Relaxed structures: CaCu3Se3

In CaCu3Se3, one Ca atom in 4 was replaced by Mg, Sc or Pb. All runs used one cell of 28 atoms, in which the atoms and the lattice relaxed.

CaCu3Se3 (R-3), relaxed in r2SCAN:
{"group": "R-3", "cell": {"a": 6.906, "c": 20.583}, "sites": [["Ca", "6c", 0, 0, 0.1664], ["Cu", "18f", 0.0015, 0.3422, 0.6258], ["Se", "18f", 0.001, 0.3281, 0.4131]]}

CaCu3Se3 (R-3), relaxed in PBEsol:
{"group": "R-3", "cell": {"a": 6.825, "c": 20.302}, "sites": [["Ca", "6c", 0, 0, 0.1664], ["Cu", "18f", 0.0018, 0.6555, 0.6265], ["Se", "18f", 0.001, 0.6771, 0.4139]]}

Mg substituting for Ca in CaCu3Se3 (R-3), 1 in 4, relaxed in r2SCAN:
{"group": "R3", "cell": {"a": 6.869, "c": 40.798}, "sites": [["Ca", "3a", 0, 0, 0.0832], ["Ca", "3a", 0, 0, 0.5829], ["Ca", "3a", 0, 0, 0.9168], ["Cu", "9b", 0.0003, 0.3243, 0.1458], ["Cu", "9b", 0.0022, 0.6579, 0.1856], ["Cu", "9b", 0.0079, 0.3349, 0.6477], ["Cu", "9b", 0.0128, 0.6684, 0.6876], ["Mg", "3a", 0, 0, 0.417], ["Se", "9b", 0.001, 0.6718, 0.2939], ["Se", "9b", 0.0031, 0.6596, 0.1247], ["Se", "9b", 0.0045, 0.3458, 0.042], ["Se", "9b", 0.0086, 0.3399, 0.8728]]}

Mg substituting for Ca in CaCu3Se3 (R-3), 1 in 4, relaxed in PBEsol:
{"group": "R3", "cell": {"a": 6.79, "c": 40.315}, "sites": [["Ca", "3a", 0, 0, 0.0832], ["Ca", "3a", 0, 0, 0.4171], ["Ca", "3a", 0, 0, 0.9168], ["Cu", "9b", 0.0015, 0.3448, 0.6855], ["Cu", "9b", 0.014, 0.3424, 0.5204], ["Cu", "9b", 0.0148, 0.6794, 0.1479], ["Cu", "9b", 0.016, 0.6703, 0.6462], ["Mg", "3a", 0, 0, 0.583], ["Se", "9b", 0.0009, 0.3461, 0.9578], ["Se", "9b", 0.0019, 0.3225, 0.7934], ["Se", "9b", 0.0019, 0.6569, 0.8755], ["Se", "9b", 0.0093, 0.6677, 0.3732]]}

Sc substituting for Ca in CaCu3Se3 (R-3), 1 in 4, relaxed in r2SCAN:
{"group": "R3", "cell": {"a": 6.896, "c": 40.245}, "sites": [["Ca", "3a", 0, 0, 0.0832], ["Ca", "3a", 0, 0, 0.583], ["Ca", "3a", 0, 0, 0.9168], ["Cu", "9b", 0.0018, 0.6558, 0.6885], ["Cu", "9b", 0.0021, 0.6574, 0.1857], ["Cu", "9b", 0.0081, 0.3345, 0.6476], ["Cu", "9b", 0.0153, 0.3375, 0.145], ["Sc", "3a", 0, 0, 0.4169], ["Se", "9b", 0.0009, 0.6717, 0.2943], ["Se", "9b", 0.0093, 0.3404, 0.8724], ["Se", "9b", 0.01, 0.675, 0.4566], ["Se", "9b", 0.0107, 0.3335, 0.3766]]}

Sc substituting for Ca in CaCu3Se3 (R-3), 1 in 4, relaxed in PBEsol:
{"group": "R3", "cell": {"a": 6.815, "c": 39.644}, "sites": [["Ca", "3a", 0, 0, 0.0833], ["Ca", "3a", 0, 0, 0.417], ["Ca", "3a", 0, 0, 0.9168], ["Cu", "9b", 0.0012, 0.3456, 0.6855], ["Cu", "9b", 0.0034, 0.3519, 0.1884], ["Cu", "9b", 0.0151, 0.68, 0.1479], ["Cu", "9b", 0.0168, 0.6818, 0.6449], ["Sc", "3a", 0, 0, 0.5832], ["Se", "9b", 0.002, 0.3219, 0.7939], ["Se", "9b", 0.0059, 0.3489, 0.9563], ["Se", "9b", 0.007, 0.6589, 0.8771], ["Se", "9b", 0.0095, 0.6675, 0.3728]]}

Pb substituting for Ca in CaCu3Se3 (R-3), 1 in 4, relaxed in r2SCAN:
{"group": "R3", "cell": {"a": 6.918, "c": 41.706}, "sites": [["Ca", "3a", 0, 0, 0.083], ["Ca", "3a", 0, 0, 0.5831], ["Ca", "3a", 0, 0, 0.9168], ["Cu", "9b", 0.0029, 0.6588, 0.1879], ["Cu", "9b", 0.0072, 0.3348, 0.6454], ["Cu", "9b", 0.0096, 0.6736, 0.0187], ["Cu", "9b", 0.0126, 0.3415, 0.148], ["Pb", "3a", 0, 0, 0.4172], ["Se", "9b", 0.0013, 0.6717, 0.2928], ["Se", "9b", 0.0027, 0.6584, 0.4618], ["Se", "9b", 0.0042, 0.342, 0.3715], ["Se", "9b", 0.0074, 0.3389, 0.8739]]}

Pb substituting for Ca in CaCu3Se3 (R-3), 1 in 4, relaxed in PBEsol:
{"group": "R3", "cell": {"a": 6.834, "c": 41.181}, "sites": [["Ca", "3a", 0, 0, 0.083], ["Ca", "3a", 0, 0, 0.583], ["Ca", "3a", 0, 0, 0.9167], ["Cu", "9b", 0.0037, 0.6553, 0.1876], ["Cu", "9b", 0.0105, 0.3352, 0.6457], ["Cu", "9b", 0.0135, 0.6777, 0.0184], ["Cu", "9b", 0.0182, 0.3427, 0.1483], ["Pb", "3a", 0, 0, 0.4174], ["Se", "9b", 0.0014, 0.6752, 0.2924], ["Se", "9b", 0.0043, 0.3249, 0.7051], ["Se", "9b", 0.0071, 0.6575, 0.4615], ["Se", "9b", 0.012, 0.343, 0.8743]]}
